Relaxed structures: CrTaSe4

In CrTaSe4, every Se atom was replaced by S or Te. Each began in the structure of CrTaSe4, and the atoms and the lattice relaxed within its symmetry.

CrTaS4 (Cmmm), held on the lattice of CrTaSe4, spin-polarized, relaxed in PBEsol (VASP):
{"group": "Cmmm", "cell": {"a": 8.439, "b": 8.624, "c": 3.546}, "sites": [["Cr", "2c", 0, 0.5, 0.5], ["S", "4g", 0.1919, 0.5, 0], ["S", "4j", 0, 0.1959, 0.5], ["Ta", "2a", 0, 0, 0]]}
